Relaxed structures: Ag4CuAu3Sb4

In Ag4CuAu3Sb4, every Sb atom was replaced by P, As or Bi. Each began in the structure of Ag4CuAu3Sb4, and the atoms and the lattice relaxed within its symmetry.

Ag4CuAu3Sb4 (I-42m), relaxed in PBEsol:
{"group": "I-42m", "cell": {"a": 6.091, "c": 12.977}, "sites": [["Ag", "8i", 0.2419, 0.2419, 0.6409], ["Au", "2a", 0, 0, 0], ["Au", "4c", 0, 0.5, 0], ["Cu", "2b", 0, 0, 0.5], ["Sb", "8i", 0.2429, 0.2429, 0.3544]]}

Ag4CuAu3Sb4 (I-42m), relaxed in HISS:
{"group": "I-42m", "cell": {"a": 6.167, "c": 13.085}, "sites": [["Ag", "8i", 0.2425, 0.2425, 0.6456], ["Au", "2a", 0, 0, 0], ["Au", "4c", 0, 0.5, 0], ["Cu", "2b", 0, 0, 0.5], ["Sb", "8i", 0.2448, 0.2448, 0.3599]]}

Ag4CuAu3Sb4 (I-42m), relaxed in HSE06:
{"group": "I-42m", "cell": {"a": 6.176, "c": 13.104}, "sites": [["Ag", "8i", 0.2423, 0.2423, 0.6446], ["Au", "2a", 0, 0, 0], ["Au", "4c", 0, 0.5, 0], ["Cu", "2b", 0, 0, 0.5], ["Sb", "8i", 0.2444, 0.2444, 0.3588]]}

Ag4CuAu3P4 (I-42m), unstable to distortion according to a learned potential, relaxed in r2SCAN:
{"group": "I-42m", "cell": {"a": 5.856, "c": 12.27}, "sites": [["Ag", "8i", 0.2138, 0.2138, 0.6767], ["Au", "2a", 0, 0, 0], ["Au", "4c", 0, 0.5, 0], ["Cu", "2b", 0, 0, 0.5], ["P", "8i", 0.2381, 0.2381, 0.3761]]}

Ag4CuAu3P4 (I-42m), unstable to distortion according to a learned potential, relaxed in HISS:
{"group": "I-42m", "cell": {"a": 5.823, "c": 12.359}, "sites": [["Ag", "8i", 0.2142, 0.2142, 0.6773], ["Au", "2a", 0, 0, 0], ["Au", "4c", 0, 0.5, 0], ["Cu", "2b", 0, 0, 0.5], ["P", "8i", 0.2418, 0.2418, 0.3772]]}

Ag4CuAu3P4 (I-42m), unstable to distortion according to a learned potential, relaxed in HSE06:
{"group": "I-42m", "cell": {"a": 5.835, "c": 12.373}, "sites": [["Ag", "8i", 0.2151, 0.2151, 0.6769], ["Au", "2a", 0, 0, 0], ["Au", "4c", 0, 0.5, 0], ["Cu", "2b", 0, 0, 0.5], ["P", "8i", 0.2409, 0.2409, 0.3764]]}

Ag4CuAu3As4 (I-42m), relaxed in r2SCAN:
{"group": "I-42m", "cell": {"a": 5.929, "c": 12.68}, "sites": [["Ag", "8i", 0.244, 0.244, 0.6597], ["As", "8i", 0.2363, 0.2363, 0.366], ["Au", "2a", 0, 0, 0], ["Au", "4c", 0, 0.5, 0], ["Cu", "2b", 0, 0, 0.5]]}

Ag4CuAu3As4 (I-42m), relaxed in HISS:
{"group": "I-42m", "cell": {"a": 5.904, "c": 12.768}, "sites": [["Ag", "8i", 0.2435, 0.2435, 0.662], ["As", "8i", 0.2414, 0.2414, 0.3679], ["Au", "2a", 0, 0, 0], ["Au", "4c", 0, 0.5, 0], ["Cu", "2b", 0, 0, 0.5]]}

Ag4CuAu3As4 (I-42m), relaxed in HSE06:
{"group": "I-42m", "cell": {"a": 5.913, "c": 12.785}, "sites": [["Ag", "8i", 0.2436, 0.2436, 0.6614], ["As", "8i", 0.2406, 0.2406, 0.3669], ["Au", "2a", 0, 0, 0], ["Au", "4c", 0, 0.5, 0], ["Cu", "2b", 0, 0, 0.5]]}

Ag4CuAu3Bi4 (I-42m), relaxed in r2SCAN:
{"group": "I-42m", "cell": {"a": 6.269, "c": 13.462}, "sites": [["Ag", "8i", 0.2426, 0.2426, 0.6299], ["Au", "2a", 0, 0, 0], ["Au", "4c", 0, 0.5, 0], ["Bi", "8i", 0.2444, 0.2444, 0.35], ["Cu", "2b", 0, 0, 0.5]]}

Ag4CuAu3Bi4 (I-42m), relaxed in HISS:
{"group": "I-42m", "cell": {"a": 6.249, "c": 13.526}, "sites": [["Ag", "8i", 0.2441, 0.2441, 0.6335], ["Au", "2a", 0, 0, 0], ["Au", "4c", 0, 0.5, 0], ["Bi", "8i", 0.2462, 0.2462, 0.3526], ["Cu", "2b", 0, 0, 0.5]]}

Ag4CuAu3Bi4 (I-42m), relaxed in HSE06:
{"group": "I-42m", "cell": {"a": 6.259, "c": 13.538}, "sites": [["Ag", "8i", 0.2437, 0.2437, 0.6322], ["Au", "2a", 0, 0, 0], ["Au", "4c", 0, 0.5, 0], ["Bi", "8i", 0.2462, 0.2462, 0.3511], ["Cu", "2b", 0, 0, 0.5]]}

Ag4CuAu3Bi4 (I-42m), held on the lattice of Ag4CuAu3Sb4, relaxed in PBEsol:
{"group": "I-42m", "cell": {"a": 6.091, "c": 12.977}, "sites": [["Ag", "8i", 0.2425, 0.2425, 0.6308], ["Au", "2a", 0, 0, 0], ["Au", "4c", 0, 0.5, 0], ["Bi", "8i", 0.2445, 0.2445, 0.3461], ["Cu", "2b", 0, 0, 0.5]]}

Ag4CuAu3Bi4 (I-42m), held on the lattice of Ag4CuAu3Sb4, relaxed in r2SCAN:
{"group": "I-42m", "cell": {"a": 6.194, "c": 13.012}, "sites": [["Ag", "8i", 0.2424, 0.2424, 0.6312], ["Au", "2a", 0, 0, 0], ["Au", "4c", 0, 0.5, 0], ["Bi", "8i", 0.2437, 0.2437, 0.3487], ["Cu", "2b", 0, 0, 0.5]]}

Ag4CuAu3Bi4 (I-42m), held on the lattice of Ag4CuAu3Sb4, relaxed in HISS:
{"group": "I-42m", "cell": {"a": 6.168, "c": 13.083}, "sites": [["Ag", "8i", 0.2436, 0.2436, 0.6343], ["Au", "2a", 0, 0, 0], ["Au", "4c", 0, 0.5, 0], ["Bi", "8i", 0.2454, 0.2454, 0.3509], ["Cu", "2b", 0, 0, 0.5]]}

Ag4CuAu3Bi4 (I-42m), held on the lattice of Ag4CuAu3Sb4, relaxed in HSE06:
{"group": "I-42m", "cell": {"a": 6.175, "c": 13.107}, "sites": [["Ag", "8i", 0.2433, 0.2433, 0.6332], ["Au", "2a", 0, 0, 0], ["Au", "4c", 0, 0.5, 0], ["Bi", "8i", 0.2454, 0.2454, 0.3496], ["Cu", "2b", 0, 0, 0.5]]}
